Computed properties of NiVSb2 (P63/mmc)

This crystal was built from NiWP2 (P63/mmc) by replacing P by Sb, then replacing W by V.

Method
Structure relaxed by r2SCAN in our DFT code. Relaxed separately: the hybrid HSE06 (our DFT code) and PBEsol (our DFT code).

Computing times, on virtual CPUs of a shared AMD EPYC server
Method | k-points | One run
r2SCAN (our DFT code) | 12×12×3 | 44 s on 1 CPU
PBEsol (our DFT code) | 12×12×3 | 31 s on 1 CPU
SCAN (VASP) | 12×12×3 | not given
HSE06 (our DFT code) | 10×10×3 | 26 s on 8 CPUs
PBEsol+DMFT (w2dynamics) | 10×10×4 | not given
One run is the wall time to compute the 8-atom cell from scratch, at fixed geometry with those k-points, plus any analysis of its bands, orbitals and charges, which differs between methods. DMFT's k-points and times are for primitive cells, which can have fewer atoms, and one run covers its bands and all the iterations of its loop.

The properties listed below are for a state with no moment on Ni. HSE06 tends to make a metal's bands too wide and its moments too large, so a GGA is often nearer to measurement. The density of states is a broadened average over interpolated bands, and can be 20% or more from the value at the Fermi level itself.

Properties
Property | Method and value
Formation energy (eV/atom) | r2SCAN gives −0.075, HSE06 gives −0.142, PBEsol gives −0.106
Volume per atom (Å³) | r2SCAN gives 18.32, HSE06 gives 17.90, PBEsol gives 17.91
Bulk modulus (GPa) | r2SCAN gives 120, HSE06 gives 127, PBEsol gives 126
Density of states at E_F (states/eV per atom) | r2SCAN gives 0.63, HSE06 gives 0.41, PBEsol gives 0.70
Shear modulus (GPa) | r2SCAN gives 59, HSE06 gives 62, PBEsol gives 60
Debye temperature from elasticity (K) | r2SCAN gives 343, HSE06 gives 349, PBEsol gives 343

It has no band gap in r2SCAN. It has none in HSE06 either. The machine-learned potential MACE-MPA-0 disagrees on the shear modulus, giving 39 GPa. Dynamical mean-field theory (PBEsol+DMFT in w2dynamics; U = 8.5 eV and J = 0.93 eV on Ni d; U = 4.9 eV and J = 0.64 eV on V d; a static U of 2 eV on Sb p) describes the paramagnet at 600 K. Such results depend on U and J, and some true Mott insulators stay metals. The paramagnet is a Fermi liquid. It has a mass enhancement of 1.5 and no large unscreened d moment.

Stability
At 0 K, PBEsol finds no imaginary vibration at the zone centre, though the machine-learned potential MACE-MPA-0 finds it unstable, with imaginary vibration in a supercell of 32 atoms (down to 32i cm⁻¹).

Structure
The crystal is hexagonal (P63/mmc). Its primitive cell in POSCAR format:
NiVSb2
1.0
3.7568 0 0
-1.8784 3.2535 0
0 0 11.9928
Sb Ni V
4 2 2
Direct
0.3333 0.6667 0.1134
0.6667 0.3333 0.8866
0.6667 0.3333 0.6134
0.3333 0.6667 0.3866
0 0 0
0 0 0.5
0 0 0.25
0 0 0.75